Computed properties of MoZrCN (P4/mmm)

This crystal was modelled from CrTiCN (P4/mmm; itself made from TiN by substitution) by replacing Ti by Zr, then replacing Cr by Mo.

How was it computed?
We optimised the atoms and lattice with plane-wave PBEsol, keeping the symmetry. For comparison we relaxed it with the machine-learned potential PET-OMat-S.

Computing times, on virtual CPUs of a shared Intel Xeon (Granite Rapids) server
Method | k-points | One run
PBEsol | 12×12×8 | 15 s on 1 CPU
PET-OMat-S | n/a | under 1 s on 1 CPU
One run is the wall time to compute the 4-atom cell from scratch, at fixed geometry with those k-points, plus any analysis of its bands, orbitals and charges, which differs between methods.

A machine-learned potential finds that this structure, once disturbed, distorts and gains at least 33 meV per atom. The density of states is a broadened average over interpolated bands, and can be 20% or more from the value at the Fermi level itself. The formation energy's elemental references include diamond-cubic C. The Fermi velocity is from interpolated bands, which at times puts it 10 to 20% too low.

Where are the atoms?
{"space_group": "P4/mmm (No. 123)", "abc_angstrom": [3.117, 3.117, 4.537], "angles": [90, 90, 90], "sites": [["C", "1b", 0, 0, 0.5], ["N", "1c", 0.5, 0.5, 0], ["Zr", "1a", 0, 0, 0], ["Mo", "1d", 0.5, 0.5, 0.5]]}

What does the calculation predict?
Property | Method and value
Formation energy (eV/atom) | PBEsol gives −0.825, PET-OMat-S gives −0.749
Volume per atom (Å³) | PBEsol gives 11.02, PET-OMat-S gives 11.30
Bulk modulus (GPa) | PBEsol gives 300, PET-OMat-S gives 268
Density of states at E_F (states/eV per atom) | PBEsol gives 0.47
Shear modulus (GPa) | PBEsol gives 180, PET-OMat-S gives 137
Debye temperature from elasticity (K) | PBEsol gives 702, PET-OMat-S gives 618
Highest phonon at Γ (cm⁻¹) | PBEsol gives 582, PET-OMat-S gives 543
Mean Fermi velocity (10⁵ m/s) | PBEsol gives 6.0

It has no band gap in PBEsol.

What is known of its stability?
At 0 K, PBEsol finds no imaginary vibration at the zone centre, though PET-OMat-S finds it unstable, with imaginary vibration in a supercell of 32 atoms (down to 140i cm⁻¹).